Relaxed structures: Zr2Ti2PbSb

In Zr2Ti2PbSb, every Sb atom was replaced by P, Ga, As or Sn. Each began in the structure of Zr2Ti2PbSb, and the atoms and the lattice relaxed within its symmetry.

Zr2Ti2PbP (I4mm), relaxed in PBEsol:
{"group": "I4mm", "cell": {"a": 3.803, "c": 15.307}, "sites": [["P", "2a", 0, 0, 0.4516], ["Pb", "2a", 0, 0, 0.1954], ["Ti", "4b", 0, 0.5, 0.3353], ["Zr", "2a", 0, 0, 0.628], ["Zr", "2a", 0, 0, 0.9968]]}

Zr2Ti2PbP (I4mm), relaxed in HSE06:
{"group": "I4mm", "cell": {"a": 3.837, "c": 15.308}, "sites": [["P", "2a", 0, 0, 0.4507], ["Pb", "2a", 0, 0, 0.1952], ["Ti", "4b", 0, 0.5, 0.3351], ["Zr", "2a", 0, 0, 0.6296], ["Zr", "2a", 0, 0, 0.9965]]}

Zr2Ti2PbGa (I4mm), spin-polarized, relaxed in PBEsol:
{"group": "I4mm", "cell": {"a": 3.91, "c": 15.368}, "sites": [["Ga", "2a", 0, 0, 0.454], ["Pb", "2a", 0, 0, 0.1934], ["Ti", "4b", 0, 0.5, 0.332], ["Zr", "2a", 0, 0, 0.6344], ["Zr", "2a", 0, 0, 0.9965]]}

Zr2Ti2PbGa (I4mm), spin-polarized, relaxed in HSE06:
{"group": "I4mm", "cell": {"a": 3.957, "c": 15.438}, "sites": [["Ga", "2a", 0, 0, 0.4553], ["Pb", "2a", 0, 0, 0.1923], ["Ti", "4b", 0, 0.5, 0.3303], ["Zr", "2a", 0, 0, 0.6368], ["Zr", "2a", 0, 0, 0.9973]]}

Zr2Ti2PbAs (I4mm), relaxed in PBEsol:
{"group": "I4mm", "cell": {"a": 3.855, "c": 15.401}, "sites": [["As", "2a", 0, 0, 0.4527], ["Pb", "2a", 0, 0, 0.1945], ["Ti", "4b", 0, 0.5, 0.3318], ["Zr", "2a", 0, 0, 0.6331], ["Zr", "2a", 0, 0, 0.9983]]}

Zr2Ti2PbAs (I4mm), relaxed in HSE06:
{"group": "I4mm", "cell": {"a": 3.88, "c": 15.468}, "sites": [["As", "2a", 0, 0, 0.4521], ["Pb", "2a", 0, 0, 0.1947], ["Ti", "4b", 0, 0.5, 0.3318], ["Zr", "2a", 0, 0, 0.6335], ["Zr", "2a", 0, 0, 0.9984]]}

Zr2Ti2PbSn (I4mm), relaxed in PBEsol:
{"group": "I4mm", "cell": {"a": 3.975, "c": 15.697}, "sites": [["Pb", "2a", 0, 0, 0.1922], ["Sn", "2a", 0, 0, 0.4552], ["Ti", "4b", 0, 0.5, 0.3257], ["Zr", "2a", 0, 0, 0.0012], ["Zr", "2a", 0, 0, 0.6422]]}

Zr2Ti2PbSn (I4mm), relaxed in HSE06:
{"group": "I4mm", "cell": {"a": 4.008, "c": 15.723}, "sites": [["Pb", "2a", 0, 0, 0.1922], ["Sn", "2a", 0, 0, 0.455], ["Ti", "4b", 0, 0.5, 0.3258], ["Zr", "2a", 0, 0, 0.6435], ["Zr", "2a", 0, 0, 0.9999]]}

Zr2Ti2PbAs (I4mm), held on the lattice of Zr2Ti2PbSb, relaxed in r2SCAN:
{"group": "I4mm", "cell": {"a": 4.008, "c": 15.765}, "sites": [["As", "2a", 0, 0, 0.4525], ["Pb", "2a", 0, 0, 0.1941], ["Ti", "4b", 0, 0.5, 0.332], ["Zr", "2a", 0, 0, 0.6351], ["Zr", "2a", 0, 0, 0.9964]]}

Zr2Ti2PbAs (I4mm), held on the lattice of Zr2Ti2PbSb, relaxed in PBEsol:
{"group": "I4mm", "cell": {"a": 3.961, "c": 15.675}, "sites": [["As", "2a", 0, 0, 0.4526], ["Pb", "2a", 0, 0, 0.1942], ["Ti", "4b", 0, 0.5, 0.3323], ["Zr", "2a", 0, 0, 0.634], ["Zr", "2a", 0, 0, 0.9967]]}

Zr2Ti2PbAs (I4mm), held on the lattice of Zr2Ti2PbSb, relaxed in HSE06:
{"group": "I4mm", "cell": {"a": 3.985, "c": 15.746}, "sites": [["As", "2a", 0, 0, 0.4519], ["Pb", "2a", 0, 0, 0.1945], ["Ti", "4b", 0, 0.5, 0.3324], ["Zr", "2a", 0, 0, 0.6342], ["Zr", "2a", 0, 0, 0.9968]]}
